Relaxed structures: PtNi3

In PtNi3, one Pt atom in 8 was replaced by Ca, Sc or Rh. All runs used one cell of 32 atoms, in which the atoms and the lattice relaxed.

Ca substituting for Pt in PtNi3 (Pm-3m), 1 in 8, spin-polarized, relaxed in PBEsol:
{"group": "Pm-3m", "cell": {"a": 7.238}, "sites": [["Ca", "1a", 0, 0, 0], ["Ni", "12i", 0, 0.256, 0.256], ["Ni", "12j", 0.2505, 0.2505, 0.5], ["Pt", "1b", 0.5, 0.5, 0.5], ["Pt", "3c", 0, 0.5, 0.5], ["Pt", "3d", 0, 0, 0.5]]}

Sc substituting for Pt in PtNi3 (Pm-3m), 1 in 8, spin-polarized, relaxed in PBEsol:
{"group": "Pm-3m", "cell": {"a": 7.212}, "sites": [["Ni", "12i", 0, 0.2516, 0.2516], ["Ni", "12j", 0.2501, 0.2501, 0.5], ["Pt", "1b", 0.5, 0.5, 0.5], ["Pt", "3c", 0, 0.5, 0.5], ["Pt", "3d", 0, 0, 0.5], ["Sc", "1a", 0, 0, 0]]}

Rh substituting for Pt in PtNi3 (Pm-3m), 1 in 8, spin-polarized, relaxed in PBEsol:
{"group": "Pm-3m", "cell": {"a": 7.193}, "sites": [["Ni", "12i", 0, 0.2484, 0.2484], ["Ni", "12j", 0.2498, 0.2498, 0.5], ["Pt", "1b", 0.5, 0.5, 0.5], ["Pt", "3c", 0, 0.5, 0.5], ["Pt", "3d", 0, 0, 0.5], ["Rh", "1a", 0, 0, 0]]}
